Crystal record: HfZrCo4 (F-43m)

This crystal was built from HfCo2 (Fd-3m) by making a 1 + 1 superlattice of Hf and Zr (001) planes.

How was it computed?
The geometry is from r2SCAN (VASP, 450 eV cutoff) under symmetry constraints. Values from PBEsol (GPAW), the machine-learned potential PET-OMat-S and TPSS (VASP) follow a separate relaxation.

Computing times, on virtual CPUs of a shared Intel Xeon server
Method | k-points | One run
r2SCAN (VASP) | 11×11×11 | not given
r2SCAN (GPAW) | 11×11×11 | 2.6 min on 6 CPUs
PBEsol (GPAW) | 11×11×11 | 48 s on 8 CPUs
TPSS (VASP) | 11×11×11 | not given
PET-OMat-S | n/a | under 1 s on 1 CPU
One run is the wall time to compute the 6-atom cell from scratch, at fixed geometry with those k-points, plus any analysis of its bands, orbitals and charges, which differs between methods.

The properties listed below are for a state with no moment on Co. The density of states is a broadened average over interpolated bands, and can be 20% or more from the value at the Fermi level itself. The k-mesh alone can make changes of about 3% in the density of states, so its trend here is hardly resolved.

Where are the atoms?
{"space_group": "F-43m (No. 216)", "abc_angstrom": [6.814, 6.814, 6.814], "angles": [90, 90, 90], "sites": [["Co", "16e", 0.1245, 0.1245, 0.6245], ["Zr", "4a", 0, 0, 0], ["Hf", "4c", 0.25, 0.25, 0.25]]}

What does the calculation predict?
Method | Formation energy (eV/atom) | Volume per atom (Å³) | Bulk modulus (GPa) | Density of states within 0.4 eV of E_F (states/eV per atom)
r2SCAN | −0.185 | 13.18 | n/a | 1.22
PBEsol | −0.390 | 13.08 | n/a | 1.28
PET-OMat-S | −0.349 | 13.57 | 165 | n/a
TPSS | −0.343 | 13.19 | n/a | 1.27

It has no band gap in r2SCAN, and the states at the Fermi level are mainly Co d.

What is known of its stability?
At 0 K, PET-OMat-S finds no imaginary vibration in a supercell of 48 atoms.